Relaxed structures: TiHfCN

Biaxial strain was applied to TiHfCN in the (001) plane. Positive strain is tensile. Indices refer to the conventional cell of the ordered crystal (P4/mmm). The atoms and the rest of the lattice relaxed, so that the only stress is the imposed one.

TiHfCN (P4/mmm), +0.75% biaxial strain in the (001) plane, relaxed in PBE (VASP):
{"group": "P4/mmm", "cell": {"a": 3.161, "c": 4.479}, "sites": [["C", "1c", 0.5, 0.5, 0], ["Hf", "1d", 0.5, 0.5, 0.5], ["N", "1b", 0, 0, 0.5], ["Ti", "1a", 0, 0, 0]]}

TiHfCN (P4/mmm), +1.5% biaxial strain in the (001) plane, relaxed in PBE (VASP):
{"group": "P4/mmm", "cell": {"a": 3.185, "c": 4.466}, "sites": [["C", "1c", 0.5, 0.5, 0], ["Hf", "1d", 0.5, 0.5, 0.5], ["N", "1b", 0, 0, 0.5], ["Ti", "1a", 0, 0, 0]]}

TiHfCN (P4/mmm), +2.25% biaxial strain in the (001) plane, relaxed in PBE (VASP):
{"group": "P4/mmm", "cell": {"a": 3.208, "c": 4.454}, "sites": [["C", "1c", 0.5, 0.5, 0], ["Hf", "1d", 0.5, 0.5, 0.5], ["N", "1b", 0, 0, 0.5], ["Ti", "1a", 0, 0, 0]]}

TiHfCN (P4/mmm), +2.25% biaxial strain in the (001) plane, other dimensions held, relaxed in PBE (VASP):
{"group": "P4/mmm", "cell": {"a": 3.208, "c": 4.493}, "sites": [["C", "1c", 0.5, 0.5, 0], ["Hf", "1d", 0.5, 0.5, 0.5], ["N", "1b", 0, 0, 0.5], ["Ti", "1a", 0, 0, 0]]}
